Relaxed structures: BeZnS2

In BeZnS2, every Zn atom was replaced by Hg or Pb. Each began in the structure of BeZnS2, and the atoms and the lattice relaxed within its symmetry.

BeZnS2 (Pmc21), relaxed in PBEsol+U (VASP):
{"group": "Pmc2_1", "cell": {"a": 3.556, "b": 6.209, "c": 5.873}, "sites": [["Be", "2b", 0.5, 0.3388, 0.5033], ["S", "2a", 0, 0.1809, 0.6128], ["S", "2b", 0.5, 0.3512, 0.1441], ["Zn", "2a", 0, 0.1709, 0.0009]]}

BeZnS2 (Pmc21), relaxed in vdW-DF3-opt1 (Quantum ESPRESSO):
{"group": "Pmc2_1", "cell": {"a": 3.576, "b": 6.256, "c": 5.93}, "sites": [["Be", "2b", 0.5, 0.3397, 0.5037], ["S", "2a", 0, 0.1836, 0.61], ["S", "2b", 0.5, 0.3549, 0.1479], ["Zn", "2a", 0, 0.1714, 0.9995]]}

BeZnS2 (Pmc21), relaxed in r2SCAN+SOC (our DFT code):
{"group": "Pmc2_1", "cell": {"a": 3.6, "b": 6.297, "c": 5.957}, "sites": [["Be", "2b", 0.5, 0.34, 0.5036], ["S", "2a", 0, 0.1832, 0.6103], ["S", "2b", 0.5, 0.3544, 0.1472], ["Zn", "2a", 0, 0.1715, 0.0002]]}

BeZnS2 (Pmc21), relaxed in B1WC (VASP):
{"group": "Pmc2_1", "cell": {"a": 3.572, "b": 6.256, "c": 5.916}, "sites": [["Be", "2b", 0.5, 0.3398, 0.5037], ["S", "2a", 0, 0.1835, 0.6097], ["S", "2b", 0.5, 0.3552, 0.1478], ["Zn", "2a", 0, 0.1716, 0]]}

BeHgS2 (Pmc21), relaxed in r2SCAN+SOC (our DFT code):
{"group": "Pmc2_1", "cell": {"a": 3.681, "b": 6.688, "c": 6.267}, "sites": [["Be", "2b", 0.5, 0.3461, 0.5057], ["Hg", "2a", 0, 0.1736, 0.9942], ["S", "2a", 0, 0.1947, 0.5924], ["S", "2b", 0.5, 0.3802, 0.1689]]}

BePbS2 (Pmc21), unstable to distortion according to a learned potential, relaxed in PBEsol (our DFT code):
{"group": "Pmc2_1", "cell": {"a": 3.624, "b": 8.401, "c": 5.896}, "sites": [["Be", "2b", 0.5, 0.3704, 0.5011], ["Pb", "2a", 0, 0.1814, 0.0319], ["S", "2a", 0, 0.2503, 0.5833], ["S", "2b", 0.5, 0.3999, 0.1449]]}

BePbS2 (Pmc21), unstable to distortion according to a learned potential, relaxed in r2SCAN (our DFT code):
{"group": "Pmc2_1", "cell": {"a": 3.653, "b": 8.635, "c": 5.943}, "sites": [["Be", "2b", 0.5, 0.3748, 0.5015], ["Pb", "2a", 0, 0.1879, 0.0289], ["S", "2a", 0, 0.2592, 0.5868], ["S", "2b", 0.5, 0.3991, 0.144]]}

BePbS2 (Pmc21), unstable to distortion according to a learned potential, relaxed in PBEsol+U (VASP):
{"group": "Pmc2_1", "cell": {"a": 3.626, "b": 8.374, "c": 5.897}, "sites": [["Be", "2b", 0.5, 0.369, 0.5007], ["Pb", "2a", 0, 0.1797, 0.0336], ["S", "2a", 0, 0.2478, 0.582], ["S", "2b", 0.5, 0.4007, 0.145]]}

BePbS2 (Pmc21), unstable to distortion according to a learned potential, relaxed in vdW-DF3-opt1 (Quantum ESPRESSO):
{"group": "Pmc2_1", "cell": {"a": 3.618, "b": 8.356, "c": 5.914}, "sites": [["Be", "2b", 0.5, 0.37, 0.5009], ["Pb", "2a", 0, 0.1784, 0.0312], ["S", "2a", 0, 0.2485, 0.5834], ["S", "2b", 0.5, 0.3997, 0.1457]]}

BePbS2 (Pmc21), unstable to distortion according to a learned potential, relaxed in r2SCAN+SOC (our DFT code):
{"group": "Pmc2_1", "cell": {"a": 3.646, "b": 8.688, "c": 5.943}, "sites": [["Be", "2b", 0.5, 0.3765, 0.5024], ["Pb", "2a", 0, 0.1893, 0.0262], ["S", "2a", 0, 0.2625, 0.5882], ["S", "2b", 0.5, 0.3985, 0.1444]]}

BePbS2 (Pmc21), unstable to distortion according to a learned potential, relaxed in B1WC (VASP):
{"group": "Pmc2_1", "cell": {"a": 3.612, "b": 8.481, "c": 5.868}, "sites": [["Be", "2b", 0.5, 0.3721, 0.5014], ["Pb", "2a", 0, 0.1845, 0.0316], ["S", "2a", 0, 0.2537, 0.5851], ["S", "2b", 0.5, 0.3994, 0.143]]}
